Mg2CoAs2O8 (P-1)

This crystal was derived from Mg2CuAs2O8 (P-1) by replacing Cu by Co.

How was it computed?
The geometry is from PBEsol (VASP, 520 eV cutoff) under symmetry constraints. Single-point runs followed with the hybrid HSE06 (VASP) and r2SCAN (VASP). Values from the machine-learned potential PET-OMat-S follow a separate relaxation.

Computing times, on virtual CPUs of a shared Intel Xeon server
Method | k-points | One run
PBEsol (VASP) | 5×5×4 | not given
r2SCAN (VASP) | 5×5×4 | not given
HSE06 (VASP) | 3×3×2 | not given
MN12-SX (VASP) | 3×3×2 | not given
PET-OMat-S | n/a | under 1 s on 1 CPU
PBEsol+DMFT (w2dynamics) | 8×8×6 | 15 min on 8 CPUs
One run is the wall time to compute the 13-atom cell from scratch, at fixed geometry with those k-points, plus any analysis of its bands, orbitals and charges, which differs between methods. DMFT's k-points and times are for primitive cells, which can have fewer atoms, and one run covers its bands and all the iterations of its loop.

The spins were started parallel, and another order may lie lower.

Where are the atoms?
Triclinic, P-1 (No. 2), with a = 5.130 Å, b = 5.299 Å, c = 6.640 Å, α = 70.1°, β = 86.4°, γ = 68.5°
O 2i (0.131, 0.706, 0.659), 2i (0.238, 0.203, 0.013), 2i (0.314, 0.621, 0.175), 2i (0.403, 0.159, 0.620)
Mg 2i (0.274, 0.226, 0.316)
Co 1a (0, 0, 0)
As 2i (0.635, 0.632, 0.224)

Mg has 5 O at 1.98 to 2.08 Å; Co has 4 O at 1.92 to 2.06 Å; As has 4 O at 1.69 to 1.74 Å.

What is known of its stability?
At 0 K, PET-OMat-S finds no imaginary vibration in a supercell of 52 atoms.

What does the calculation predict?
Property | Method and value
Band gap (eV) | PBEsol gives 0.53, HSE06 gives 4.07, r2SCAN gives 1.88
Formation energy (eV/atom) | PBEsol gives −1.705
Spin moment per atom (μB) | PBEsol gives 0.23, HSE06 gives 0.23, r2SCAN gives 0.23
Volume per atom (Å³) | PBEsol gives 12.12, PET-OMat-S gives 12.72
Bulk modulus (GPa) | PET-OMat-S gives 69
Harmonic-mean electron mass (m_e) | r2SCAN gives 1.572

In PBEsol the valence edge is mainly Co d; the conduction edge is mainly Co d. Dynamical mean-field theory (PBEsol+DMFT in w2dynamics; U = 8.1 eV and J = 0.88 eV on Co d; a static U of 2 eV on As p and 8 eV on O p) describes the paramagnet at 600 K. Such results depend on U and J, and a gap is typically 0.6 eV off. The paramagnet is an insulator, whose states are 75% Co d just below the gap and 1% just above. It has a gap of about 4.1 eV and unscreened d moments of up to 2.9 μB.